Relaxed structures: MnFeGaAs

Films of MnFeGaAs with (001) faces were cut to different thicknesses. Each has the bulk's composition, and bare surfaces. Indices refer to the conventional cell of the ordered crystal (P21). The in-plane lattice was held at the bulk's, and all atoms relaxed.

The (001) surface of MnFeGaAs (P21), 4.7 Å film, spin-polarized, relaxed in PBEsol:
8
Lattice="4.6278 0 0 0 4.6396 0 0 0 16.3479" pbc="T T F"
Ga 3.471 4.457 6.447
As 1.157 2.129 6.475
Mn 1.157 4.448 7.395
Fe 3.471 2.138 7.494
Fe 1.157 2.13 8.854
Mn 3.471 4.459 8.953
As 3.471 2.14 9.873
Ga 1.157 4.451 9.901

The (001) surface of MnFeGaAs (P21), 14.0 Å film, spin-polarized, relaxed in PBEsol:
24
Lattice="4.6278 0 0 0 4.6396 0 0 0 25.7116" pbc="T T F"
Ga 3.198 0.627 6.415
As 1.789 3.009 6.618
Fe 4.139 2.966 6.903
Mn 0.772 0.624 7.538
Mn 2.831 3.978 8.677
As 3.767 1.706 8.985
Ga 0.623 3.9 9.711
Fe 1.589 1.521 9.904
Ga 2.984 0.085 11.174
Fe 3.957 2.502 11.252
As 1.526 2.44 12.063
Mn 0.592 0.186 12.262
Mn 2.906 3.711 13.449
As 3.84 1.457 13.648
Fe 1.643 1.395 14.459
Ga 0.67 3.812 14.537
Fe 3.903 2.376 15.808
Ga 2.937 4.636 16.001
As 1.453 2.19 16.727
Mn 0.517 4.558 17.035
Mn 3.086 3.273 18.173
Fe 1.825 0.931 18.808
As 4.103 0.888 19.093
Ga 0.884 3.27 19.296
